Relaxed structures: In3Al2P3Sb2

In In3Al2P3Sb2, one P atom in 9 (site 3 of 3) was replaced by N, Si or Ge. All runs used one cell of 30 atoms, in which the atoms and the lattice relaxed.

In3Al2P3Sb2 (Cm), relaxed in r2SCAN:
{"group": "Cm", "cell": {"a": 14.024, "b": 4.232, "c": 10.335, "beta": 119.22}, "sites": [["Al", "2a", 0.0118, 0, 0.0038], ["Al", "2a", 0.1862, 0, 0.7755], ["In", "2a", 0.1107, 0.5, 0.3978], ["In", "2a", 0.2846, 0.5, 0.1848], ["In", "2a", 0.4056, 0, 0.6368], ["P", "2a", 0.0142, 0, 0.7748], ["P", "2a", 0.0874, 0.5, 0.1338], ["P", "2a", 0.2001, 0, 0.5543], ["Sb", "2a", 0.299, 0.5, 0.925], ["Sb", "2a", 0.4004, 0, 0.3632]]}

N substituting for P (site 3 of 3) in In3Al2P3Sb2 (Cm), 1 in 9, relaxed in r2SCAN:
30
Lattice="6.901 -6.2859 0.0275 6.901 6.2859 0.0275 -4.9837 0 8.8967" pbc="T T T"
Al 6.56 2.095 0.311
Sb 9.369 -2.143 0.729
Sb 2.468 0.048 0.702
Sb 9.214 2.095 0.768
Al 3.207 -2.09 2.035
P 5.595 -2.053 2.048
Al 3.64 2.095 1.962
N 5.57 2.095 1.953
Al 10.108 -0.005 2.063
P 12.496 -0.043 2.076
In 6.309 0.217 3.123
In 6.309 3.974 3.123
In 6.494 -4.191 3.237
P 2.072 2.095 3.879
P 1.839 -2.109 3.98
P 8.74 0.014 4.008
In 2.379 -4.191 5.378
In 2.299 0.03 5.398
In 2.299 4.16 5.398
Sb 5.067 0.021 5.619
Sb 5.067 4.17 5.619
Sb 5.156 -4.191 5.681
In -1.07 -0.045 7.235
In 5.831 -2.05 7.263
In 5.711 2.095 7.303
P 1.33 -4.191 7.731
P 1.393 0.033 7.827
P 1.393 4.158 7.827
Al 1.788 -2.113 8.903
Al 8.689 0.018 8.93

N substituting for P (site 3 of 3) in In3Al2P3Sb2 (Cm), 1 in 9, relaxed in PBEsol:
30
Lattice="6.8782 -6.2518 0.0263 6.8782 6.2518 0.0263 -4.9687 0 8.8596" pbc="T T T"
Al 6.536 2.084 0.302
Sb 9.33 -2.138 0.731
Sb 2.452 0.054 0.705
Sb 9.178 2.084 0.769
Al 3.201 -2.076 2.039
P 5.581 -2.038 2.042
Al 3.638 2.084 1.969
N 5.562 2.084 1.951
Al 10.08 -0.008 2.065
P 12.459 -0.045 2.069
In 6.297 0.224 3.094
In 6.297 3.944 3.094
In 6.48 -4.168 3.208
P 2.066 2.084 3.86
P 1.827 -2.097 3.972
P 8.705 0.014 3.998
In 2.375 -4.168 5.356
In 2.279 0.031 5.375
In 2.279 4.137 5.375
Sb 5.146 -4.168 5.65
Sb 5.042 0.024 5.579
Sb 5.042 4.144 5.579
In 5.811 -2.031 7.239
In -1.068 -0.053 7.212
In 5.688 2.084 7.276
P 1.32 -4.168 7.689
P 1.39 0.037 7.79
P 1.39 4.131 7.79
Al 1.777 -2.103 8.857
Al 8.655 0.019 8.883

Si substituting for P (site 3 of 3) in In3Al2P3Sb2 (Cm), 1 in 9, relaxed in r2SCAN:
30
Lattice="7.0701 -6.2722 0.0386 7.0701 6.2722 0.0386 -5.0923 0 9.0682" pbc="T T T"
Sb 9.489 -2.09 0.741
Sb 2.419 -0.001 0.703
Sb 9.532 2.091 0.708
Al 3.317 -2.093 2.067
P 5.724 -2.097 2.086
Al 10.387 0.002 2.106
P 12.794 0.006 2.124
Al 3.251 2.091 2.12
Si 5.683 2.091 2.063
In 6.593 0.035 3.3
In 6.593 4.147 3.3
In 6.533 -4.181 3.354
P 1.989 -2.082 4.051
P 9.059 -0.009 4.089
P 1.914 2.091 4.089
In 2.423 -4.181 5.481
In 2.462 -0.008 5.487
In 2.462 4.189 5.487
Sb 5.205 -4.181 5.824
Sb 5.255 -0.021 5.792
Sb 5.255 4.202 5.792
In 5.98 -2.097 7.523
In -1.09 0.006 7.484
In 5.989 2.091 7.474
P 1.428 -4.181 7.871
P 1.428 -0.011 7.851
P 1.428 4.192 7.851
Al 1.815 -2.087 9.075
Al 8.885 -0.004 9.114
Al 1.839 2.091 9.052

Si substituting for P (site 3 of 3) in In3Al2P3Sb2 (Cm), 1 in 9, relaxed in PBEsol:
30
Lattice="7.044 -6.241 0.0371 7.044 6.241 0.0371 -5.0753 0 9.0242" pbc="T T T"
Sb 9.448 -2.08 0.74
Sb 2.404 0 0.703
Sb 9.49 2.08 0.705
Al 3.311 -2.083 2.062
P 5.709 -2.085 2.078
Al 10.355 0.003 2.099
P 12.753 0.005 2.115
Al 3.236 2.08 2.121
Si 5.66 2.08 2.053
In 6.511 -4.161 3.335
In 6.58 0.032 3.274
In 6.58 4.128 3.274
P 1.979 -2.071 4.035
P 9.023 -0.01 4.072
P 1.899 2.08 4.08
In 2.408 -4.161 5.455
In 2.455 -0.009 5.461
In 2.455 4.169 5.461
Sb 5.179 -4.161 5.79
Sb 5.238 -0.024 5.751
Sb 5.238 4.185 5.751
In 5.961 2.08 7.435
In 5.955 -2.087 7.489
In -1.089 0.007 7.452
P 1.417 -4.161 7.826
P 1.421 -0.009 7.806
P 1.421 4.17 7.806
Al 1.802 -2.076 9.023
Al 1.825 2.08 9.001
Al 8.846 -0.004 9.06

Ge substituting for P (site 3 of 3) in In3Al2P3Sb2 (Cm), 1 in 9, relaxed in r2SCAN:
30
Lattice="7.0778 -6.2783 0.0382 7.0778 6.2783 0.0382 -5.0984 0 9.0707" pbc="T T T"
Sb 9.497 -2.088 0.739
Sb 2.419 -0.005 0.701
Sb 9.55 2.093 0.705
Al 3.321 -2.095 2.067
P 5.73 -2.101 2.084
Al 10.399 0.002 2.105
P 12.807 0.008 2.123
Al 3.226 2.093 2.121
Ge 5.673 2.093 2.051
In 6.606 0.02 3.311
In 6.606 4.166 3.311
In 6.533 -4.186 3.356
P 1.996 -2.084 4.053
P 9.074 -0.009 4.091
P 1.907 2.093 4.097
In 2.426 -4.186 5.484
In 2.469 -0.009 5.487
In 2.469 4.195 5.487
Sb 5.208 -4.186 5.827
Sb 5.262 -0.021 5.798
Sb 5.262 4.207 5.798
In 5.986 -2.103 7.524
In -1.092 0.01 7.486
In 6.001 2.093 7.473
P 1.428 -0.011 7.85
P 1.428 4.196 7.85
P 1.431 -4.186 7.874
Al 1.856 2.093 9.04
Al 1.816 -2.087 9.076
Al 8.894 -0.006 9.114

Ge substituting for P (site 3 of 3) in In3Al2P3Sb2 (Cm), 1 in 9, relaxed in PBEsol:
30
Lattice="7.0524 -6.2472 0.0366 7.0524 6.2472 0.0366 -5.0819 0 9.0278" pbc="T T T"
Sb 9.455 -2.078 0.739
Sb 2.403 -0.005 0.702
Sb 9.51 2.082 0.702
Ge 5.648 2.082 2.039
Al 3.316 -2.085 2.062
P 5.715 -2.09 2.076
Al 10.369 0.002 2.098
P 12.768 0.007 2.113
Al 3.207 2.082 2.124
In 6.511 -4.165 3.338
In 6.596 0.018 3.284
In 6.596 4.147 3.284
P 1.988 -2.073 4.038
P 9.04 -0.009 4.075
P 1.891 2.082 4.092
In 2.412 -4.165 5.459
In 2.463 -0.01 5.463
In 2.463 4.175 5.463
Sb 5.182 -4.165 5.795
Sb 5.247 -0.024 5.757
Sb 5.247 4.189 5.757
In 5.974 2.082 7.435
In 5.961 -2.092 7.492
In -1.091 0.01 7.455
P 1.422 -4.165 7.83
P 1.421 -0.01 7.806
P 1.421 4.174 7.806
Al 1.803 -2.077 9.025
Al 1.845 2.082 8.989
Al 8.856 -0.006 9.062
